Relaxed structures: ScHfN

In ScHfN, every Sc atom was replaced by Y or Lu. Each began in the structure of ScHfN, and the atoms and the lattice relaxed within its symmetry.

ScHfN (P-6m2), relaxed in r2SCAN+SOC (our DFT code):
{"group": "P-6m2", "cell": {"a": 3.163, "c": 10.68}, "sites": [["Hf", "1c", "1/3", "2/3", 0], ["Hf", "1d", "1/3", "2/3", 0.5], ["N", "2i", "2/3", "1/3", 0.1288], ["Sc", "2g", 0, 0, 0.2411]]}

ScHfN (P-6m2), relaxed in rMS-RPBEl (VASP):
{"group": "P-6m2", "cell": {"a": 3.171, "c": 10.727}, "sites": [["Hf", "1c", "1/3", "2/3", 0], ["Hf", "1d", "1/3", "2/3", 0.5], ["N", "2i", "2/3", "1/3", 0.1273], ["Sc", "2g", 0, 0, 0.2418]]}

YHfN (P-6m2), relaxed in PBEsol (our DFT code):
{"group": "P-6m2", "cell": {"a": 3.27, "c": 11.066}, "sites": [["Hf", "1c", "1/3", "2/3", 0], ["Hf", "1d", "1/3", "2/3", 0.5], ["N", "2i", "2/3", "1/3", 0.1195], ["Y", "2g", 0, 0, 0.2426]]}

YHfN (P-6m2), relaxed in LDA (VASP):
{"group": "P-6m2", "cell": {"a": 3.238, "c": 10.969}, "sites": [["Hf", "1c", "1/3", "2/3", 0], ["Hf", "1d", "1/3", "2/3", 0.5], ["N", "2i", "2/3", "1/3", 0.1193], ["Y", "2g", 0, 0, 0.2433]]}

YHfN (P-6m2), relaxed in r2SCAN+SOC (our DFT code):
{"group": "P-6m2", "cell": {"a": 3.3, "c": 11.157}, "sites": [["Hf", "1c", "1/3", "2/3", 0], ["Hf", "1d", "1/3", "2/3", 0.5], ["N", "2i", "2/3", "1/3", 0.1194], ["Y", "2g", 0, 0, 0.2432]]}

YHfN (P-6m2), relaxed in rMS-RPBEl (VASP):
{"group": "P-6m2", "cell": {"a": 3.303, "c": 11.179}, "sites": [["Hf", "1c", "1/3", "2/3", 0], ["Hf", "1d", "1/3", "2/3", 0.5], ["N", "2i", "2/3", "1/3", 0.1189], ["Y", "2g", 0, 0, 0.2422]]}

YHfN (P-6m2), relaxed in HSE06 (our DFT code):
{"group": "P-6m2", "cell": {"a": 3.303, "c": 11.152}, "sites": [["Hf", "1c", "1/3", "2/3", 0], ["Hf", "1d", "1/3", "2/3", 0.5], ["N", "2i", "2/3", "1/3", 0.1195], ["Y", "2g", 0, 0, 0.2417]]}

LuHfN (P-6m2), relaxed in PBEsol (our DFT code):
{"group": "P-6m2", "cell": {"a": 3.218, "c": 10.845}, "sites": [["Hf", "1c", "1/3", "2/3", 0], ["Hf", "1d", "1/3", "2/3", 0.5], ["Lu", "2g", 0, 0, 0.2439], ["N", "2i", "2/3", "1/3", 0.1238]]}

LuHfN (P-6m2), relaxed in LDA (VASP):
{"group": "P-6m2", "cell": {"a": 3.187, "c": 10.746}, "sites": [["Hf", "1c", "1/3", "2/3", 0], ["Hf", "1d", "1/3", "2/3", 0.5], ["Lu", "2g", 0, 0, 0.2448], ["N", "2i", "2/3", "1/3", 0.1237]]}

LuHfN (P-6m2), relaxed in r2SCAN+SOC (our DFT code):
{"group": "P-6m2", "cell": {"a": 3.242, "c": 10.915}, "sites": [["Hf", "1c", "1/3", "2/3", 0], ["Hf", "1d", "1/3", "2/3", 0.5], ["Lu", "2g", 0, 0, 0.2442], ["N", "2i", "2/3", "1/3", 0.1241]]}

LuHfN (P-6m2), relaxed in rMS-RPBEl (VASP):
{"group": "P-6m2", "cell": {"a": 3.252, "c": 10.906}, "sites": [["Hf", "1c", "1/3", "2/3", 0], ["Hf", "1d", "1/3", "2/3", 0.5], ["Lu", "2g", 0, 0, 0.2457], ["N", "2i", "2/3", "1/3", 0.1229]]}

LuHfN (P-6m2), relaxed in HSE06 (our DFT code):
{"group": "P-6m2", "cell": {"a": 3.257, "c": 10.976}, "sites": [["Hf", "1c", "1/3", "2/3", 0], ["Hf", "1d", "1/3", "2/3", 0.5], ["Lu", "2g", 0, 0, 0.2428], ["N", "2i", "2/3", "1/3", 0.1228]]}

LuHfN (P-6m2), held on the lattice of ScHfN, relaxed in r2SCAN (our DFT code):
{"group": "P-6m2", "cell": {"a": 3.163, "c": 10.696}, "sites": [["Hf", "1c", "1/3", "2/3", 0], ["Hf", "1d", "1/3", "2/3", 0.5], ["Lu", "2g", 0, 0, 0.249], ["N", "2i", "2/3", "1/3", 0.1256]]}

LuHfN (P-6m2), held on the lattice of ScHfN, relaxed in PBEsol (our DFT code):
{"group": "P-6m2", "cell": {"a": 3.138, "c": 10.598}, "sites": [["Hf", "1c", "1/3", "2/3", 0], ["Hf", "1d", "1/3", "2/3", 0.5], ["Lu", "2g", 0, 0, 0.2493], ["N", "2i", "2/3", "1/3", 0.1257]]}

LuHfN (P-6m2), held on the lattice of ScHfN, relaxed in LDA (VASP):
{"group": "P-6m2", "cell": {"a": 3.11, "c": 10.497}, "sites": [["Hf", "1c", "1/3", "2/3", 0], ["Hf", "1d", "1/3", "2/3", 0.5], ["Lu", "2g", 0, 0, 0.2504], ["N", "2i", "2/3", "1/3", 0.1257]]}

LuHfN (P-6m2), held on the lattice of ScHfN, relaxed in r2SCAN+SOC (our DFT code):
{"group": "P-6m2", "cell": {"a": 3.163, "c": 10.681}, "sites": [["Hf", "1c", "1/3", "2/3", 0], ["Hf", "1d", "1/3", "2/3", 0.5], ["Lu", "2g", 0, 0, 0.2491], ["N", "2i", "2/3", "1/3", 0.1257]]}

LuHfN (P-6m2), held on the lattice of ScHfN, relaxed in rMS-RPBEl (VASP):
{"group": "P-6m2", "cell": {"a": 3.171, "c": 10.724}, "sites": [["Hf", "1c", "1/3", "2/3", 0], ["Hf", "1d", "1/3", "2/3", 0.5], ["Lu", "2g", 0, 0, 0.2497], ["N", "2i", "2/3", "1/3", 0.1245]]}

LuHfN (P-6m2), held on the lattice of ScHfN, relaxed in HSE06 (our DFT code):
{"group": "P-6m2", "cell": {"a": 3.166, "c": 10.693}, "sites": [["Hf", "1c", "1/3", "2/3", 0], ["Hf", "1d", "1/3", "2/3", 0.5], ["Lu", "2g", 0, 0, 0.2487], ["N", "2i", "2/3", "1/3", 0.1246]]}
